Relaxed structures: SrPSe3

Biaxial strain was applied to SrPSe3 in the (001) plane. Positive strain is tensile. The atoms and the rest of the lattice relaxed, so that the only stress is the imposed one.

SrPSe3 (P21/c), relaxed in PBE (GPAW):
{"group": "P2_1/c", "cell": {"a": 7.122, "b": 7.896, "c": 12.0, "beta": 124.51}, "sites": [["P", "4e", 0.378, 0.6061, 0.9362], ["Se", "4e", 0.1319, 0.0014, 0.2339], ["Se", "4e", 0.2244, 0.7006, 0.0418], ["Se", "4e", 0.393, 0.1974, 0.0556], ["Sr", "4e", 0.2833, 0.1092, 0.7487]]}

SrPSe3 (P21/c), -1.5% biaxial strain in the (001) plane, relaxed in PBE (GPAW):
{"group": "P2_1/c", "cell": {"a": 7.015, "b": 7.778, "c": 12.084, "beta": 123.8}, "sites": [["P", "4e", 0.3798, 0.6084, 0.9379], ["Se", "4e", 0.1368, 0.5016, 0.7374], ["Se", "4e", 0.2199, 0.7037, 0.0411], ["Se", "4e", 0.3865, 0.1937, 0.0533], ["Sr", "4e", 0.2876, 0.1077, 0.7483]]}

SrPSe3 (P21/c), -0.75% biaxial strain in the (001) plane, relaxed in PBE (GPAW):
{"group": "P2_1/c", "cell": {"a": 7.069, "b": 7.837, "c": 12.038, "beta": 124.15}, "sites": [["P", "4e", 0.3789, 0.6072, 0.937], ["Se", "4e", 0.1343, 0.5, 0.7357], ["Se", "4e", 0.2221, 0.7022, 0.0414], ["Se", "4e", 0.3897, 0.1956, 0.0545], ["Sr", "4e", 0.2854, 0.1084, 0.7486]]}

SrPSe3 (P21/c), +0.75% biaxial strain in the (001) plane, relaxed in PBE (GPAW):
{"group": "P2_1/c", "cell": {"a": 7.175, "b": 7.956, "c": 11.969, "beta": 124.88}, "sites": [["P", "4e", 0.3772, 0.605, 0.9354], ["Se", "4e", 0.1295, 0.0027, 0.2323], ["Se", "4e", 0.2266, 0.6988, 0.0421], ["Se", "4e", 0.3962, 0.1992, 0.0567], ["Sr", "4e", 0.2814, 0.1101, 0.7488]]}

SrPSe3 (P21/c), +1.5% biaxial strain in the (001) plane, relaxed in PBE (GPAW):
{"group": "P2_1/c", "cell": {"a": 7.229, "b": 8.015, "c": 11.941, "beta": 125.25}, "sites": [["P", "4e", 0.3763, 0.6039, 0.9346], ["Se", "4e", 0.1271, 0.004, 0.2306], ["Se", "4e", 0.2289, 0.6969, 0.0425], ["Se", "4e", 0.3995, 0.2009, 0.0578], ["Sr", "4e", 0.2795, 0.1111, 0.7488]]}

SrPSe3 (P21/c), +1.5% biaxial strain in the (001) plane, other dimensions held, relaxed in PBE (GPAW):
{"group": "P2_1/c", "cell": {"a": 7.229, "b": 8.015, "c": 12.058, "beta": 124.91}, "sites": [["P", "4e", 0.3771, 0.6042, 0.9356], ["Se", "4e", 0.1298, 0.003, 0.234], ["Se", "4e", 0.2285, 0.6967, 0.0422], ["Se", "4e", 0.3999, 0.2004, 0.0579], ["Sr", "4e", 0.2811, 0.1117, 0.749]]}
